Relaxed structures: LaInO3

In LaInO3, one In atom in 8 was replaced by Y or Rh. All runs used one cell of 40 atoms, in which the atoms and the lattice relaxed.

Y substituting for In in LaInO3 (Pnma), 1 in 8, relaxed in HSE06:
{"group": "P-1", "cell": {"a": 8.268, "b": 8.269, "c": 10.062, "alpha": 113.04, "beta": 113.36, "gamma": 92.2}, "sites": [["In", "1c", 0, 0.5, 0], ["In", "1d", 0.5, 0, 0], ["In", "1e", 0.5, 0.5, 0], ["In", "2i", 0.2483, 0.2481, 0.4983], ["In", "2i", 0.2507, 0.7505, 0.4994], ["La", "2i", 0.0906, 0.6399, 0.7466], ["La", "2i", 0.1077, 0.163, 0.749], ["La", "2i", 0.3992, 0.3448, 0.2532], ["La", "2i", 0.4136, 0.8567, 0.2515], ["O", "2i", 0.0311, 0.3327, 0.5624], ["O", "2i", 0.0408, 0.0922, 0.2545], ["O", "2i", 0.0867, 0.2889, 0.0659], ["O", "2i", 0.1598, 0.7096, 0.2504], ["O", "2i", 0.2208, 0.5231, 0.9383], ["O", "2i", 0.2303, 0.03, 0.563], ["O", "2i", 0.274, 0.4715, 0.4413], ["O", "2i", 0.2866, 0.9803, 0.065], ["O", "2i", 0.3396, 0.7923, 0.7487], ["O", "2i", 0.4154, 0.2201, 0.9404], ["O", "2i", 0.4523, 0.4073, 0.7491], ["O", "2i", 0.4683, 0.1673, 0.4397], ["Y", "1a", 0, 0, 0]]}

Y substituting for In in LaInO3 (Pnma), 1 in 8, relaxed in PBEsol:
{"group": "P-1", "cell": {"a": 8.255, "b": 8.257, "c": 10.027, "alpha": 113.01, "beta": 113.34, "gamma": 92.35}, "sites": [["In", "1c", 0, 0.5, 0], ["In", "1d", 0.5, 0, 0], ["In", "1e", 0.5, 0.5, 0], ["In", "2i", 0.2483, 0.248, 0.4983], ["In", "2i", 0.2508, 0.7504, 0.4993], ["La", "2i", 0.0886, 0.6405, 0.7463], ["La", "2i", 0.1068, 0.1641, 0.749], ["La", "2i", 0.3993, 0.343, 0.2528], ["La", "2i", 0.4147, 0.8563, 0.251], ["O", "2i", 0.0319, 0.3341, 0.5633], ["O", "2i", 0.0392, 0.0913, 0.2538], ["O", "2i", 0.0873, 0.2887, 0.0665], ["O", "2i", 0.1604, 0.7115, 0.2503], ["O", "2i", 0.2205, 0.5237, 0.9372], ["O", "2i", 0.2298, 0.0301, 0.5641], ["O", "2i", 0.2742, 0.471, 0.4398], ["O", "2i", 0.2862, 0.9809, 0.066], ["O", "2i", 0.3389, 0.7904, 0.7488], ["O", "2i", 0.4138, 0.2191, 0.9393], ["O", "2i", 0.4544, 0.4077, 0.749], ["O", "2i", 0.4671, 0.1656, 0.4381], ["Y", "1a", 0, 0, 0]]}

Y substituting for In in LaInO3 (Pnma), 1 in 8, relaxed in r2SCAN:
{"group": "P-1", "cell": {"a": 8.29, "b": 8.29, "c": 10.08, "alpha": 113.12, "beta": 113.41, "gamma": 92.12}, "sites": [["In", "1c", 0, 0.5, 0], ["In", "1d", 0.5, 0, 0], ["In", "1e", 0.5, 0.5, 0], ["In", "2i", 0.2482, 0.2482, 0.4984], ["In", "2i", 0.2507, 0.7504, 0.4993], ["La", "2i", 0.0918, 0.6401, 0.7469], ["La", "2i", 0.1077, 0.1622, 0.7491], ["La", "2i", 0.3991, 0.3456, 0.2531], ["La", "2i", 0.4129, 0.8567, 0.2515], ["O", "2i", 0.0307, 0.3325, 0.5615], ["O", "2i", 0.0421, 0.0923, 0.2546], ["O", "2i", 0.0865, 0.2884, 0.0645], ["O", "2i", 0.1597, 0.7078, 0.2504], ["O", "2i", 0.2218, 0.5246, 0.94], ["O", "2i", 0.2295, 0.0292, 0.5618], ["O", "2i", 0.2746, 0.4721, 0.4423], ["O", "2i", 0.286, 0.9792, 0.0639], ["O", "2i", 0.3397, 0.7942, 0.7487], ["O", "2i", 0.4156, 0.2206, 0.9419], ["O", "2i", 0.4502, 0.4073, 0.7491], ["O", "2i", 0.4686, 0.1678, 0.4409], ["Y", "1a", 0, 0, 0]]}

Rh substituting for In in LaInO3 (Pnma), 1 in 8, relaxed in HSE06:
{"group": "P-1", "cell": {"a": 8.208, "b": 8.208, "c": 9.96, "alpha": 113.03, "beta": 113.48, "gamma": 92.2}, "sites": [["In", "1c", 0, 0.5, 0], ["In", "1d", 0.5, 0, 0], ["In", "1e", 0.5, 0.5, 0], ["In", "2i", 0.2501, 0.2498, 0.5036], ["In", "2i", 0.2518, 0.7518, 0.501], ["La", "2i", 0.1411, 0.0867, 0.7563], ["La", "2i", 0.1573, 0.6072, 0.7524], ["La", "2i", 0.3325, 0.8959, 0.2451], ["La", "2i", 0.3517, 0.4045, 0.2491], ["O", "2i", 0.0247, 0.2178, 0.9477], ["O", "2i", 0.031, 0.7288, 0.5623], ["O", "2i", 0.0915, 0.5491, 0.2497], ["O", "2i", 0.1666, 0.9664, 0.4345], ["O", "2i", 0.1913, 0.1541, 0.2418], ["O", "2i", 0.213, 0.9206, 0.9455], ["O", "2i", 0.2804, 0.5812, 0.0602], ["O", "2i", 0.29, 0.3397, 0.7516], ["O", "2i", 0.3331, 0.5287, 0.5573], ["O", "2i", 0.4093, 0.9547, 0.7518], ["O", "2i", 0.4739, 0.7753, 0.4424], ["O", "2i", 0.482, 0.2789, 0.063], ["Rh", "1a", 0, 0, 0]]}

Rh substituting for In in LaInO3 (Pnma), 1 in 8, relaxed in PBEsol:
{"group": "P-1", "cell": {"a": 8.199, "b": 8.199, "c": 9.92, "alpha": 113.45, "beta": 112.91, "gamma": 92.44}, "sites": [["In", "1c", 0, 0.5, 0], ["In", "1d", 0.5, 0, 0], ["In", "1e", 0.5, 0.5, 0], ["In", "2i", 0.2478, 0.7479, 0.4987], ["In", "2i", 0.2495, 0.2501, 0.504], ["La", "2i", 0.0846, 0.1414, 0.7574], ["La", "2i", 0.1037, 0.6702, 0.756], ["La", "2i", 0.394, 0.8411, 0.2479], ["La", "2i", 0.4062, 0.3508, 0.2494], ["O", "2i", 0.0351, 0.8352, 0.5677], ["O", "2i", 0.0428, 0.5903, 0.2481], ["O", "2i", 0.0822, 0.7886, 0.0549], ["O", "2i", 0.1549, 0.192, 0.2416], ["O", "2i", 0.2181, 0.0261, 0.9482], ["O", "2i", 0.2242, 0.5263, 0.5589], ["O", "2i", 0.2718, 0.9688, 0.4366], ["O", "2i", 0.2791, 0.4818, 0.0647], ["O", "2i", 0.3387, 0.2871, 0.7519], ["O", "2i", 0.4176, 0.7184, 0.9383], ["O", "2i", 0.452, 0.9092, 0.7501], ["O", "2i", 0.4708, 0.6652, 0.4419], ["Rh", "1a", 0, 0, 0]]}

Rh substituting for In in LaInO3 (Pnma), 1 in 8, relaxed in r2SCAN:
{"group": "P-1", "cell": {"a": 8.229, "b": 8.23, "c": 9.981, "alpha": 113.54, "beta": 113.08, "gamma": 92.1}, "sites": [["In", "1c", 0, 0.5, 0], ["In", "1d", 0.5, 0, 0], ["In", "1e", 0.5, 0.5, 0], ["In", "2i", 0.2483, 0.748, 0.499], ["In", "2i", 0.2499, 0.25, 0.5037], ["La", "2i", 0.0874, 0.1411, 0.7559], ["La", "2i", 0.1042, 0.6668, 0.7548], ["La", "2i", 0.3929, 0.8441, 0.248], ["La", "2i", 0.4034, 0.352, 0.249], ["O", "2i", 0.0329, 0.8332, 0.5637], ["O", "2i", 0.047, 0.5905, 0.2483], ["O", "2i", 0.0793, 0.7859, 0.0537], ["O", "2i", 0.1549, 0.19, 0.243], ["O", "2i", 0.219, 0.0253, 0.9485], ["O", "2i", 0.2238, 0.5253, 0.5563], ["O", "2i", 0.2724, 0.9698, 0.4393], ["O", "2i", 0.2782, 0.4812, 0.0618], ["O", "2i", 0.3399, 0.2915, 0.7517], ["O", "2i", 0.4193, 0.7198, 0.9405], ["O", "2i", 0.449, 0.9083, 0.7503], ["O", "2i", 0.4718, 0.6674, 0.4436], ["Rh", "1a", 0, 0, 0]]}
